Relaxed structures: TaNb4N5

Hydrostatic pressure was applied to TaNb4N5. The atoms and the lattice relaxed at each pressure.

TaNb4N5 (R-3m), unstable to distortion according to a learned potential, relaxed in PBEsol (VASP):
{"group": "R-3m", "cell": {"a": 3.098, "c": 37.898}, "sites": [["N", "3b", 0, 0, 0.5], ["N", "6c", 0, 0, 0.1001], ["N", "6c", 0, 0, 0.301], ["Nb", "6c", 0, 0, 0.1996], ["Nb", "6c", 0, 0, 0.4], ["Ta", "3a", 0, 0, 0]]}

TaNb4N5 (R-3m), unstable to distortion according to a learned potential, relaxed in r2SCAN+rVV10 (VASP):
{"group": "R-3m", "cell": {"a": 3.135, "c": 38.435}, "sites": [["N", "3b", 0, 0, 0.5], ["N", "6c", 0, 0, 0.1], ["N", "6c", 0, 0, 0.3024], ["Nb", "6c", 0, 0, 0.1993], ["Nb", "6c", 0, 0, 0.3994], ["Ta", "3a", 0, 0, 0]]}

TaNb4N5 (R-3m), at 4 GPa, relaxed in PBEsol (VASP):
{"group": "R-3m", "cell": {"a": 3.086, "c": 37.743}, "sites": [["N", "3b", 0, 0, 0.5], ["N", "6c", 0, 0, 0.1002], ["N", "6c", 0, 0, 0.3009], ["Nb", "6c", 0, 0, 0.1997], ["Nb", "6c", 0, 0, 0.4001], ["Ta", "3a", 0, 0, 0]]}

TaNb4N5 (R-3m), at 4 GPa, relaxed in r2SCAN+rVV10 (VASP):
{"group": "R-3m", "cell": {"a": 3.123, "c": 38.277}, "sites": [["N", "3b", 0, 0, 0.5], ["N", "6c", 0, 0, 0.1], ["N", "6c", 0, 0, 0.3023], ["Nb", "6c", 0, 0, 0.1994], ["Nb", "6c", 0, 0, 0.3994], ["Ta", "3a", 0, 0, 0]]}

TaNb4N5 (R-3m), at 8 GPa, relaxed in PBEsol (VASP):
{"group": "R-3m", "cell": {"a": 3.075, "c": 37.601}, "sites": [["N", "3b", 0, 0, 0.5], ["N", "6c", 0, 0, 0.1002], ["N", "6c", 0, 0, 0.3008], ["Nb", "6c", 0, 0, 0.1997], ["Nb", "6c", 0, 0, 0.4001], ["Ta", "3a", 0, 0, 0]]}

TaNb4N5 (R-3m), at 8 GPa, relaxed in r2SCAN+rVV10 (VASP):
{"group": "R-3m", "cell": {"a": 3.111, "c": 38.127}, "sites": [["N", "3b", 0, 0, 0.5], ["N", "6c", 0, 0, 0.1], ["N", "6c", 0, 0, 0.3022], ["Nb", "6c", 0, 0, 0.1994], ["Nb", "6c", 0, 0, 0.3995], ["Ta", "3a", 0, 0, 0]]}

TaNb4N5 (R-3m), at 12 GPa, relaxed in PBEsol (VASP):
{"group": "R-3m", "cell": {"a": 3.064, "c": 37.471}, "sites": [["N", "3b", 0, 0, 0.5], ["N", "6c", 0, 0, 0.1001], ["N", "6c", 0, 0, 0.3008], ["Nb", "6c", 0, 0, 0.1997], ["Nb", "6c", 0, 0, 0.4001], ["Ta", "3a", 0, 0, 0]]}

TaNb4N5 (R-3m), at 12 GPa, relaxed in r2SCAN+rVV10 (VASP):
{"group": "R-3m", "cell": {"a": 3.1, "c": 37.985}, "sites": [["N", "3b", 0, 0, 0.5], ["N", "6c", 0, 0, 0.1], ["N", "6c", 0, 0, 0.3021], ["Nb", "6c", 0, 0, 0.1995], ["Nb", "6c", 0, 0, 0.3995], ["Ta", "3a", 0, 0, 0]]}

TaNb4N5 (R-3m), at 16 GPa, relaxed in PBEsol (VASP):
{"group": "R-3m", "cell": {"a": 3.054, "c": 37.343}, "sites": [["N", "3b", 0, 0, 0.5], ["N", "6c", 0, 0, 0.1001], ["N", "6c", 0, 0, 0.3007], ["Nb", "6c", 0, 0, 0.1997], ["Nb", "6c", 0, 0, 0.4001], ["Ta", "3a", 0, 0, 0]]}

TaNb4N5 (R-3m), at 16 GPa, relaxed in r2SCAN+rVV10 (VASP):
{"group": "R-3m", "cell": {"a": 3.09, "c": 37.846}, "sites": [["N", "3b", 0, 0, 0.5], ["N", "6c", 0, 0, 0.1], ["N", "6c", 0, 0, 0.3021], ["Nb", "6c", 0, 0, 0.1995], ["Nb", "6c", 0, 0, 0.3995], ["Ta", "3a", 0, 0, 0]]}
